Relaxed structures: Ba2PbO4

Shear strain was applied to Ba2PbO4 between [001] and [110]. The strain is the decrease of the right angle between them, in hundredths of a radian. Only the atoms relaxed in the strained cells.

Ba2PbO4 (I4/mmm), relaxed in PBEsol+D3(BJ) (SIESTA):
{"group": "I4/mmm", "cell": {"a": 4.312, "c": 13.148}, "sites": [["Ba", "4e", 0, 0, 0.3561], ["O", "4c", 0, 0.5, 0], ["O", "4e", 0, 0, 0.1656], ["Pb", "2a", 0, 0, 0]]}

Ba2PbO4 (I4/mmm), +1.8% shear strain between [001] and [110], relaxed in PBE (VASP) (doubtful):
{"group": "C2/m", "cell": {"a": 6.205, "b": 6.205, "c": 7.286, "beta": 114.17}, "sites": [["Ba", "4i", 0.1443, 0.5, 0.2888], ["O", "4e", 0.25, 0.25, 0], ["O", "4i", 0.1594, 0, 0.3286], ["Pb", "2a", 0, 0, 0]]}

Ba2PbO4 (I4/mmm), +1.8% shear strain between [001] and [110], relaxed in PBEsol+D3(BJ) (SIESTA):
{"group": "C2/m", "cell": {"a": 6.099, "b": 6.099, "c": 7.197, "beta": 114.03}, "sites": [["Ba", "4i", 0.1423, 0.5, 0.2879], ["O", "4e", 0.25, 0.25, 0], ["O", "4i", 0.1615, 0, 0.3312], ["Pb", "2a", 0, 0, 0]]}

Ba2PbO4 (I4/mmm), +3.6% shear strain between [001] and [110], relaxed in PBE (VASP) (doubtful):
{"group": "C2/m", "cell": {"a": 6.206, "b": 6.205, "c": 7.236, "beta": 113.32}, "sites": [["Ba", "4i", 0.1445, 0.5, 0.2889], ["O", "4e", 0.25, 0.25, 0], ["O", "4i", 0.1546, 0, 0.3286], ["Pb", "2a", 0, 0, 0]]}

Ba2PbO4 (I4/mmm), +3.6% shear strain between [001] and [110], relaxed in PBEsol+D3(BJ) (SIESTA):
{"group": "C2/m", "cell": {"a": 6.1, "b": 6.099, "c": 7.147, "beta": 113.18}, "sites": [["Ba", "4i", 0.1408, 0.5, 0.288], ["O", "4e", 0.25, 0.25, 0], ["O", "4i", 0.1574, 0, 0.3313], ["Pb", "2a", 0, 0, 0]]}

Ba2PbO4 (I4/mmm), +5.4% shear strain between [001] and [110], relaxed in PBE (VASP) (doubtful):
{"group": "C2/m", "cell": {"a": 6.208, "b": 6.205, "c": 7.186, "beta": 112.46}, "sites": [["Ba", "4i", 0.1446, 0.5, 0.2893], ["O", "4e", 0.25, 0.25, 0], ["O", "4i", 0.1498, 0, 0.3287], ["Pb", "2a", 0, 0, 0]]}

Ba2PbO4 (I4/mmm), +5.4% shear strain between [001] and [110], relaxed in PBEsol+D3(BJ) (SIESTA):
{"group": "C2/m", "cell": {"a": 6.101, "b": 6.099, "c": 7.098, "beta": 112.32}, "sites": [["Ba", "4i", 0.1393, 0.5, 0.2882], ["O", "4e", 0.25, 0.25, 0], ["O", "4i", 0.1535, 0, 0.3314], ["Pb", "2a", 0, 0, 0]]}
